Computed properties of In2BiSb3Te2 (P1)

In2BiSb3Te2 was modelled from InSb2Se (P-1) by replacing Se by Te, then replacing 25% of the Sb by Bi in an ordered pattern.

Method
Structure relaxed by PBEsol in our DFT code. Also run on that structure: the hybrid HSE06 (our DFT code). Relaxed separately: the machine-learned potential PET-OMat-S.

Computing times, on virtual CPUs of a shared AMD EPYC server
Method | k-points | One run
PBEsol (our DFT code) | 10×7×5 | 3.5 min on 2 CPUs
r2SCAN-L (VASP) | 10×7×5 | not given
HSE06 (our DFT code) | 10×7×5 | 3 min on 16 CPUs
PET-OMat-S | n/a | under 1 s on 1 CPU
One run is the wall time to compute the 8-atom cell from scratch, at fixed geometry with those k-points, plus any analysis of its bands, orbitals and charges, which differs between methods.

The relaxed crystal lies within 0.1 Å of the higher symmetry Cm. In a test of crystals so near a higher symmetry, about one in twenty had stopped over 1 meV per atom short of its minimum. HSE06 tends to make a metal's bands too wide and its moments too large, so a GGA is often nearer to measurement. The density of states is a broadened average over interpolated bands, and can be 20% or more from the value at the Fermi level itself.

Structure
The crystal is triclinic (P1). Its primitive cell in extended XYZ format, in Å:
8
Lattice="0.0049 -4.3186 -0.0163 2.4728 -2.1715 6.1452 -6.5761 -2.1785 6.1133" pbc="T T T"
Te 1.289 -3.244 4.751
Te -5.368 -5.425 7.453
In -0.814 -1.091 1.506
In -3.238 -7.579 10.675
Bi -1.252 -5.406 4.55
Sb -2.826 -3.262 7.698
Sb -3.333 -3.251 4.59
Sb -0.851 -5.418 7.747

Properties
Formation energy (eV/atom): PBEsol gives −0.097, PET-OMat-S gives −0.109
Volume per atom (Å³): PBEsol gives 30.02, PET-OMat-S gives 32.44
Bulk modulus (GPa): PET-OMat-S gives 20
Density of states within 0.4 eV of E_F (states/eV per atom): PBEsol gives 0.35, HSE06 gives 0.25

It has no band gap in PBEsol. It has none in HSE06 either. r2SCAN in the program VASP has no result, as it relaxes the crystal to another structure.

Stability
At 0 K, PET-OMat-S finds no imaginary vibration in a supercell of 64 atoms. Its PBEsol energy of mixing from InSb2Te and InBi2Te in the P-1 structure is −5 meV/atom.